Relaxed structures: YCu3Al2

One point defect at a time was put into YCu3Al2: Al vacancy; Y-on-Al antisite. The perfect cell has 54 atoms. Its lattice was held, and the atoms relaxed.

A neutral Al vacancy in YCu3Al2 (P6/mmm), 54-atom cell, relaxed in r2SCAN (our DFT code):
{"group": "P-62m", "cell": {"a": 9.096, "c": 11.835}, "sites": [["Al", "2c", "1/3", "2/3", 0], ["Al", "2e", 0, 0, 0.33], ["Al", "3f", 0, 0.3538, 0], ["Al", "4h", "1/3", "2/3", 0.3348], ["Al", "6i", 0, 0.3315, 0.3335], ["Cu", "3g", 0, 0.1653, 0.5], ["Cu", "6i", 0, 0.1664, 0.1627], ["Cu", "6k", 0.1667, 0.499, 0.5], ["Cu", "12l", 0.1677, 0.5003, 0.1684], ["Y", "3f", 0, 0.6963, 0], ["Y", "6i", 0, 0.6648, 0.3324]]}

A neutral Al vacancy in YCu3Al2 (P6/mmm), 54-atom cell, relaxed in PBEsol (VASP):
{"group": "P-62m", "cell": {"a": 9.046, "c": 11.82}, "sites": [["Al", "2c", "1/3", "2/3", 0], ["Al", "2e", 0, 0, 0.3298], ["Al", "3f", 0, 0.3537, 0], ["Al", "4h", "1/3", "2/3", 0.3349], ["Al", "6i", 0, 0.3307, 0.3332], ["Cu", "3g", 0, 0.1652, 0.5], ["Cu", "6i", 0, 0.1657, 0.1615], ["Cu", "6k", 0.1667, 0.4986, 0.5], ["Cu", "12l", 0.1679, 0.4999, 0.1685], ["Y", "3f", 0, 0.6966, 0], ["Y", "6i", 0, 0.6644, 0.3325]]}

A neutral Y-on-Al antisite in YCu3Al2 (P6/mmm), 54-atom cell, relaxed in r2SCAN (our DFT code):
{"group": "P-62m", "cell": {"a": 9.096, "c": 11.835}, "sites": [["Al", "2c", "1/3", "2/3", 0], ["Al", "2e", 0, 0, 0.3336], ["Al", "3f", 0, 0.3355, 0], ["Al", "4h", "1/3", "2/3", 0.3342], ["Al", "6i", 0, 0.3422, 0.3377], ["Cu", "3g", 0, 0.1672, 0.5], ["Cu", "6i", 0, 0.1788, 0.1771], ["Cu", "6k", 0.1672, 0.5032, 0.5], ["Cu", "12l", 0.1658, 0.5038, 0.1675], ["Y", "1a", 0, 0, 0], ["Y", "3f", 0, 0.6605, 0], ["Y", "6i", 0, 0.6709, 0.3317]]}

A neutral Y-on-Al antisite in YCu3Al2 (P6/mmm), 54-atom cell, relaxed in PBEsol (VASP):
{"group": "P-62m", "cell": {"a": 9.046, "c": 11.82}, "sites": [["Al", "2c", "1/3", "2/3", 0], ["Al", "2e", 0, 0, 0.3343], ["Al", "3f", 0, 0.3352, 0], ["Al", "4h", "1/3", "2/3", 0.3341], ["Al", "6i", 0, 0.3422, 0.3374], ["Cu", "3g", 0, 0.1676, 0.5], ["Cu", "6i", 0, 0.1775, 0.1769], ["Cu", "6k", 0.1672, 0.5032, 0.5], ["Cu", "12l", 0.1656, 0.5037, 0.1674], ["Y", "1a", 0, 0, 0], ["Y", "3f", 0, 0.661, 0], ["Y", "6i", 0, 0.6709, 0.3318]]}
